Crystal record: LuScCCl2 (P2/m)

LuScCCl2 was built from Lu2CCl2 (R-3m) by replacing 50% of the Lu by Sc in an ordered pattern.

How was it computed?
r2SCAN+D3(BJ): meta-GGA DFT (our DFT code), gave the structure
HSE06+D3(BJ): hybrid DFT (our DFT code), relaxed for itself
rVV10: plane-wave DFT (our DFT code), relaxed for itself

Computing times, on virtual CPUs of a shared AMD EPYC server
Method | k-points | One run
r2SCAN+D3(BJ) (our DFT code) | 7×4×3 | 59 s on 1 CPU
r2SCAN+D3(BJ) (VASP) | 7×4×3 | not given
rVV10 (our DFT code) | 7×4×3 | 40 s on 1 CPU
LAK (VASP) | 7×4×3 | not given
MS-PBEl (VASP) | 7×4×3 | not given
HSEsol+SOC (our DFT code) | 4×2×2 | 3.5 min on 2 CPUs
HSE06+D3(BJ) (our DFT code) | 5×3×2 | 74 s on 1 CPU
One run is the wall time to compute the 10-atom cell from scratch, at fixed geometry with those k-points, plus any analysis of its bands, orbitals and charges, which differs between methods. Semilocal runs correct the energies, forces and stresses of HSE06+D3(BJ) (our DFT code) for a coarse k-mesh, and a single run's time leaves them out.

The formation energy's elemental references include diamond-cubic C. HSE06+D3(BJ) (our DFT code): In tests on layered crystals, this functional made a layer's own lattice about 1% too small, and put the layers about 3% too close. The HSE06+D3(BJ) k-mesh is coarse, which can put its gap about 0.05 eV off.

Where are the atoms?
Monoclinic, P2/m (No. 10), with a = 6.066 Å, b = 3.505 Å, c = 9.160 Å, β = 102.7°
C 1a (0, 0, 0), 1e (1/2, 1/2, 0)
Cl 2m (0.214, 0, 0.674), 2n (0.267, 1/2, 0.334)
Sc 2n (0.123, 1/2, 0.865)
Lu 2m (0.383, 0, 0.147)

What does the calculation predict?
Band gap (eV): r2SCAN+D3(BJ) gives 1.00, HSE06+D3(BJ) gives 1.49, rVV10 gives 0.74
Formation energy (eV/atom): r2SCAN+D3(BJ) gives −1.891, HSE06+D3(BJ) gives −1.818, rVV10 gives −1.700
Volume per atom (Å³): r2SCAN+D3(BJ) gives 19.00, HSE06+D3(BJ) gives 18.51, rVV10 gives 19.35
Bulk modulus (GPa): HSE06+D3(BJ) gives 53, rVV10 gives 48
Harmonic-mean electron mass (m_e): r2SCAN+D3(BJ) gives 0.569, HSE06+D3(BJ) gives 0.546, rVV10 gives 0.559

In r2SCAN+D3(BJ) the gap is indirect; the conduction edge is mainly Sc d and Lu d.

What is known of its stability?
At 0 K, r2SCAN+D3(BJ) finds no imaginary vibration at the zone centre. Its r2SCAN+D3(BJ) energy of mixing from Lu2CCl2 and Sc2CCl2 in the R-3m structure is +9 meV/atom.